Relaxed structures: ZrTa2C3

One point defect at a time was put into ZrTa2C3: C vacancy (next to 3 Ta and 3 Zr); Zr vacancy; Ta vacancy. The perfect cell has 24 atoms. Its lattice was held, and the atoms relaxed.

A neutral C vacancy (next to 3 Ta and 3 Zr) in ZrTa2C3 (P-3m1), 24-atom cell, relaxed in r2SCAN:
{"group": "P3m1", "cell": {"a": 6.413, "c": 7.871}, "sites": [["C", "1b", "1/3", "2/3", 0.0023], ["C", "1c", "2/3", "1/3", 0.6747], ["C", "3d", 0.1665, 0.3329, 0.6794], ["C", "3d", 0.3319, 0.166, 0.0013], ["C", "3d", 0.5006, 0.0012, 0.3213], ["Ta", "1a", 0, 0, 0.8369], ["Ta", "1c", "2/3", "1/3", 0.1663], ["Ta", "3d", 0.0002, 0.5001, 0.8383], ["Ta", "3d", 0.1727, 0.3453, 0.1563], ["Zr", "1b", "1/3", "2/3", 0.4975], ["Zr", "3d", 0.3383, 0.1691, 0.5037]]}

A neutral Zr vacancy in ZrTa2C3 (P-3m1), 24-atom cell, relaxed in r2SCAN:
{"group": "P-3m1", "cell": {"a": 6.413, "c": 7.871}, "sites": [["C", "1a", 0, 0, 0], ["C", "2d", "1/3", "2/3", 0.6771], ["C", "3e", 0, 0.5, 0], ["C", "6i", 0.1696, 0.3393, 0.314], ["Ta", "2d", "1/3", "2/3", 0.1559], ["Ta", "6i", 0.1627, 0.3254, 0.8286], ["Zr", "3f", 0, 0.5, 0.5]]}

A neutral Ta vacancy in ZrTa2C3 (P-3m1), 24-atom cell, relaxed in r2SCAN:
{"group": "P3m1", "cell": {"a": 6.413, "c": 7.871}, "sites": [["C", "1a", 0, 0, 0.3202], ["C", "1b", "1/3", "2/3", 0.9981], ["C", "1c", "2/3", "1/3", 0.6808], ["C", "3d", 0.1735, 0.3469, 0.6749], ["C", "3d", 0.3419, 0.1709, 0.0063], ["C", "3d", 0.5006, 0.0012, 0.3216], ["Ta", "1c", "2/3", "1/3", 0.1697], ["Ta", "3d", 0.0047, 0.5024, 0.8345], ["Ta", "3d", 0.1626, 0.3253, 0.1544], ["Zr", "1b", "1/3", "2/3", 0.4916], ["Zr", "3d", 0.3295, 0.1647, 0.509]]}
